Ba4Zr3VO12 (P4/mmm)

The starting structure is that of Ba4Zr3TiO12 (P4/mmm), with Ti replaced by V.

VASP relaxed the atoms and the lattice in PBE+U, with PBE PAW potentials (O, V_pv, Zr_sv, Ba_sv_GW), a 520 eV cutoff, Gaussian smearing of 0.05 eV, U = 3.25 eV on V d and 6×6×2 k-points along the computed cell's own vectors. r2SCAN was run once at that geometry, with no U, from the same starting spins. The spins are collinear and spin–orbit coupling is left out, so no moment has an orbital part. An atom's moment is the part within a sphere round it, so the atoms' moments needn't add up to the cell's. In a test, such moments on V to Ni lay typically 0.2 to 0.4 μB from measured ordered moments.

Computing times, on virtual CPUs of a shared Intel Xeon server
Method | k-points | Work | Runs | Total CPU time
PBE+U (VASP) | 6×6×2 | 1 cell of 20 atoms, relaxed | 2 | 55 min
r2SCAN (VASP) | 6×6×2 | 1 cell of 20 atoms, fixed geometry | 1 | 65 min
A total includes any relaxation, mostly from another method's geometry, and further runs for band edges, spin states, other properties or references, whose cells and meshes can differ.

The PBE+U formation energy is against the pure elements, each relaxed by the same method but with no U on V. It includes the fitted corrections of Wang et al. (2021) that the Materials Project uses: −0.687 eV for each O and −1.700 eV for each V. In a test on known compounds, such values lay typically 0.05 eV per atom from measured enthalpies, and over 0.18 in one case of ten. It doesn't show whether the crystal is stable against other compounds.

The crystal is tetragonal (P4/mmm). Its 20-atom cell in fractional coordinates:
a, b, c = 4.198, 4.198, 16.551 Å; α, β, γ = 90°, 90°, 90°
O 0 0.5 0
O 0 0.5 0.2447
O 0 0.5 0.5
O 0 0.5 0.7553
O 0.5 0.5 0.8858
O 0.5 0.5 0.1142
O 0.5 0.5 0.3717
O 0.5 0.5 0.6283
O 0.5 0 0
O 0.5 0 0.2447
O 0.5 0 0.5
O 0.5 0 0.7553
V 0.5 0.5 0
Zr 0.5 0.5 0.2447
Zr 0.5 0.5 0.5
Zr 0.5 0.5 0.7553
Ba 0 0 0.887
Ba 0 0 0.113
Ba 0 0 0.3712
Ba 0 0 0.6288

Spin moments in μB, in the same order of atoms:
PBE+U: 0.02 0.00 0.00 0.00 −0.04 −0.04 0.00 0.00 0.02 0.00 0.00 0.00 1.00 0.00 0.00 0.00 0.00 0.00 0.00 0.00
r2SCAN: 0.03 0.00 0.00 0.00 −0.04 −0.04 0.00 0.00 0.03 0.00 0.00 0.00 0.98 0.00 0.00 0.00 0.00 0.00 0.00 0.00

Property | Method and value
Net spin moment of the 20-atom cell | PBE+U gives 1.00 μB, r2SCAN gives 1.00 μB
Formation energy | PBE+U gives −3.512 eV/atom
Volume | PBE+U gives 14.59 Å³ per atom

In PBE+U the state given has parallel spins, and a gap at the computed k-points. Its spins started with sizes of 3 μB on V. The crystal was relaxed from a start with parallel spins. No other order was tried, so the true one is left open. The relaxation kept the symmetry of the atoms and their starting spins. Any distortions of under 0.02 Å were then averaged out.